Trigonal Ti7Nb6 from first principles

Ti7Nb6 was derived from Ti7Cr6 (R-3m) by replacing Cr by Nb.

The geometry is from r2SCAN (VASP, 450 eV cutoff) under symmetry constraints. Values from PBEsol (GPAW) and the machine-learned potential SevenNet-l3i5 follow a separate relaxation.

Computing times, on virtual CPUs of a shared Intel Xeon server
Method | k-points | One run
r2SCAN (VASP) | 7×7×7 | not given
r2SCAN (GPAW) | 7×7×7 | 37 min on 8 CPUs
PBEsol (GPAW) | 7×7×7 | 10 min on 8 CPUs
SevenNet-l3i5 | n/a | 1.1 s on 1 CPU
One run is the wall time to compute the 13-atom cell from scratch, at fixed geometry with those k-points, plus any analysis of its bands, orbitals and charges, which differs between methods.

A machine-learned potential finds that this structure, once disturbed, distorts and gains at least 26 meV per atom. The density of states is a broadened average over interpolated bands, and can be 20% or more from the value at the Fermi level itself.

data_Ti7Nb6
_symmetry_space_group_name_H-M 'R-3m'
_symmetry_Int_Tables_number 166
_cell_length_a 5.278
_cell_length_b 5.278
_cell_length_c 29.197
_cell_angle_alpha 90
_cell_angle_beta 90
_cell_angle_gamma 120
loop_
_atom_site_label
_atom_site_fract_x
_atom_site_fract_y
_atom_site_fract_z
Ti1 0 0 0
Ti2 0 0 0.1665
Ti3 0 0 0.3512
Ti4 0 0 0.4583
Nb1 0.337 0.1685 0.0774

At 0 K, SevenNet-l3i5 finds no imaginary vibration in a supercell of 52 atoms. In r2SCAN it is unstable against its elements.

Property | r2SCAN | PBEsol | SevenNet-l3i5
Formation energy (eV/atom) | 0.199 | 0.187 | 0.144
Volume per atom (Å³) | 18.06 | 17.52 | 18.20
Bulk modulus (GPa) | n/a | n/a | 116
Density of states within 0.4 eV of E_F (states/eV per atom) | 1.54 | 1.56 | n/a

It has no band gap in r2SCAN, and the states at the Fermi level are mainly Ti d and Nb d.